Relaxed structures: NbRu2Ir

In NbRu2Ir, every Ru atom was replaced by Al or Cu. Each began in the structure of NbRu2Ir, and the atoms and the lattice relaxed within its symmetry.

NbRu2Ir (P4/mmm), relaxed in PBEsol (our DFT code):
{"group": "P4/mmm", "cell": {"a": 3.864, "c": 3.852}, "sites": [["Ir", "1c", 0.5, 0.5, 0], ["Nb", "1a", 0, 0, 0], ["Ru", "2e", 0, 0.5, 0.5]]}

NbRu2Ir (P4/mmm), relaxed in LDA (Quantum ESPRESSO):
{"group": "P4/mmm", "cell": {"a": 3.84, "c": 3.832}, "sites": [["Ir", "1c", 0.5, 0.5, 0], ["Nb", "1a", 0, 0, 0], ["Ru", "2e", 0, 0.5, 0.5]]}

NbRu2Ir (P4/mmm), relaxed in r2SCAN (our DFT code):
{"group": "P4/mmm", "cell": {"a": 3.881, "c": 3.88}, "sites": [["Ir", "1c", 0.5, 0.5, 0], ["Nb", "1a", 0, 0, 0], ["Ru", "2e", 0, 0.5, 0.5]]}

NbRu2Ir (P4/mmm), relaxed in PBE (SIESTA):
{"group": "P4/mmm", "cell": {"a": 3.906, "c": 3.908}, "sites": [["Ir", "1c", 0.5, 0.5, 0], ["Nb", "1a", 0, 0, 0], ["Ru", "2e", 0, 0.5, 0.5]]}

NbAl2Ir (P4/mmm), relaxed in LDA (Quantum ESPRESSO):
{"group": "P4/mmm", "cell": {"a": 3.943, "c": 3.788}, "sites": [["Al", "2e", 0, 0.5, 0.5], ["Ir", "1c", 0.5, 0.5, 0], ["Nb", "1a", 0, 0, 0]]}

NbAl2Ir (P4/mmm), relaxed in r2SCAN (our DFT code):
{"group": "P4/mmm", "cell": {"a": 3.981, "c": 3.84}, "sites": [["Al", "2e", 0, 0.5, 0.5], ["Ir", "1c", 0.5, 0.5, 0], ["Nb", "1a", 0, 0, 0]]}

NbAl2Ir (P4/mmm), relaxed in PBE (SIESTA):
{"group": "P4/mmm", "cell": {"a": 4.005, "c": 3.851}, "sites": [["Al", "2e", 0, 0.5, 0.5], ["Ir", "1c", 0.5, 0.5, 0], ["Nb", "1a", 0, 0, 0]]}

NbCu2Ir (P4/mmm), relaxed in LDA (Quantum ESPRESSO):
{"group": "P4/mmm", "cell": {"a": 3.688, "c": 3.926}, "sites": [["Cu", "2e", 0, 0.5, 0.5], ["Ir", "1c", 0.5, 0.5, 0], ["Nb", "1a", 0, 0, 0]]}

NbCu2Ir (P4/mmm), relaxed in r2SCAN (our DFT code):
{"group": "P4/mmm", "cell": {"a": 3.71, "c": 4.056}, "sites": [["Cu", "2e", 0, 0.5, 0.5], ["Ir", "1c", 0.5, 0.5, 0], ["Nb", "1a", 0, 0, 0]]}

NbCu2Ir (P4/mmm), relaxed in PBE (SIESTA):
{"group": "P4/mmm", "cell": {"a": 3.727, "c": 4.092}, "sites": [["Cu", "2e", 0, 0.5, 0.5], ["Ir", "1c", 0.5, 0.5, 0], ["Nb", "1a", 0, 0, 0]]}

NbCu2Ir (P4/mmm), held on the lattice of NbRu2Ir, relaxed in PBEsol (our DFT code):
{"group": "P4/mmm", "cell": {"a": 3.864, "c": 3.852}, "sites": [["Cu", "2e", 0, 0.5, 0.5], ["Ir", "1c", 0.5, 0.5, 0], ["Nb", "1a", 0, 0, 0]]}

NbCu2Ir (P4/mmm), held on the lattice of NbRu2Ir, relaxed in LDA (Quantum ESPRESSO):
{"group": "P4/mmm", "cell": {"a": 3.841, "c": 3.832}, "sites": [["Cu", "2e", 0, 0.5, 0.5], ["Ir", "1c", 0.5, 0.5, 0], ["Nb", "1a", 0, 0, 0]]}

NbCu2Ir (P4/mmm), held on the lattice of NbRu2Ir, relaxed in r2SCAN (our DFT code):
{"group": "P4/mmm", "cell": {"a": 3.88, "c": 3.88}, "sites": [["Cu", "2e", 0, 0.5, 0.5], ["Ir", "1c", 0.5, 0.5, 0], ["Nb", "1a", 0, 0, 0]]}

NbCu2Ir (P4/mmm), held on the lattice of NbRu2Ir, relaxed in PBE (SIESTA):
{"group": "P4/mmm", "cell": {"a": 3.906, "c": 3.908}, "sites": [["Cu", "2e", 0, 0.5, 0.5], ["Ir", "1c", 0.5, 0.5, 0], ["Nb", "1a", 0, 0, 0]]}
